Relaxed structures: HfC

In HfC, one C atom in 16 was replaced by B, O or P. All runs used one cell of 32 atoms, in which the atoms and the lattice relaxed.

B substituting for C in HfC (Fm-3m), 1 in 16, relaxed in PBE (Quantum ESPRESSO):
{"group": "Im-3m", "cell": {"a": 9.324}, "sites": [["B", "2a", 0, 0, 0], ["C", "6b", 0, 0, 0.5], ["C", "24h", 0, 0.2506, 0.2506], ["Hf", "8c", 0.25, 0.25, 0.25], ["Hf", "12d", 0, 0.25, 0.5], ["Hf", "12e", 0, 0, 0.2536]]}

O substituting for C in HfC (Fm-3m), 1 in 16, relaxed in PBE (Quantum ESPRESSO):
{"group": "Im-3m", "cell": {"a": 9.297}, "sites": [["C", "6b", 0, 0, 0.5], ["C", "24h", 0, 0.2488, 0.2488], ["Hf", "8c", 0.25, 0.25, 0.25], ["Hf", "12d", 0, 0.25, 0.5], ["Hf", "12e", 0, 0, 0.2557], ["O", "2a", 0, 0, 0]]}

P substituting for C in HfC (Fm-3m), 1 in 16, relaxed in PBE (Quantum ESPRESSO):
{"group": "Im-3m", "cell": {"a": 9.386}, "sites": [["C", "6b", 0, 0, 0.5], ["C", "24h", 0, 0.2509, 0.2509], ["Hf", "8c", 0.25, 0.25, 0.25], ["Hf", "12d", 0, 0.25, 0.5], ["Hf", "12e", 0, 0, 0.2626], ["P", "2a", 0, 0, 0]]}
